Relaxed structures: CaF2

Hydrostatic pressure was applied to CaF2. The atoms and the lattice relaxed at each pressure.

CaF2 (Fm-3m), relaxed in RPBE (GPAW):
{"group": "Fm-3m", "cell": {"a": 5.612}, "sites": [["Ca", "4a", 0, 0, 0], ["F", "8c", 0.25, 0.25, 0.25]]}

CaF2 (Fm-3m), at 5 GPa, relaxed in PBEsol (VASP):
{"group": "Fm-3m", "cell": {"a": 5.335}, "sites": [["Ca", "4a", 0, 0, 0], ["F", "8c", 0.25, 0.25, 0.25]]}

CaF2 (Fm-3m), at 5 GPa, relaxed in RPBE (GPAW):
{"group": "Fm-3m", "cell": {"a": 5.491}, "sites": [["Ca", "4a", 0, 0, 0], ["F", "8c", 0.25, 0.25, 0.25]]}

CaF2 (Fm-3m), at 5 GPa, relaxed in LDA (SIESTA):
{"group": "Fm-3m", "cell": {"a": 5.259}, "sites": [["Ca", "4a", 0, 0, 0], ["F", "8c", 0.25, 0.25, 0.25]]}

CaF2 (Fm-3m), at 10 GPa, relaxed in PBEsol (VASP):
{"group": "Fm-3m", "cell": {"a": 5.262}, "sites": [["Ca", "4a", 0, 0, 0], ["F", "8c", 0.25, 0.25, 0.25]]}

CaF2 (Fm-3m), at 10 GPa, relaxed in RPBE (GPAW):
{"group": "Fm-3m", "cell": {"a": 5.398}, "sites": [["Ca", "4a", 0, 0, 0], ["F", "8c", 0.25, 0.25, 0.25]]}

CaF2 (Fm-3m), at 10 GPa, relaxed in LDA (SIESTA):
{"group": "Fm-3m", "cell": {"a": 5.195}, "sites": [["Ca", "4a", 0, 0, 0], ["F", "8c", 0.25, 0.25, 0.25]]}

CaF2 (Fm-3m), at 20 GPa, relaxed in PBEsol (VASP):
{"group": "Fm-3m", "cell": {"a": 5.147}, "sites": [["Ca", "4a", 0, 0, 0], ["F", "8c", 0.25, 0.25, 0.25]]}

CaF2 (Fm-3m), at 20 GPa, relaxed in RPBE (GPAW):
{"group": "Fm-3m", "cell": {"a": 5.259}, "sites": [["Ca", "4a", 0, 0, 0], ["F", "8c", 0.25, 0.25, 0.25]]}

CaF2 (Fm-3m), at 20 GPa, relaxed in LDA (SIESTA):
{"group": "Fm-3m", "cell": {"a": 5.093}, "sites": [["Ca", "4a", 0, 0, 0], ["F", "8c", 0.25, 0.25, 0.25]]}
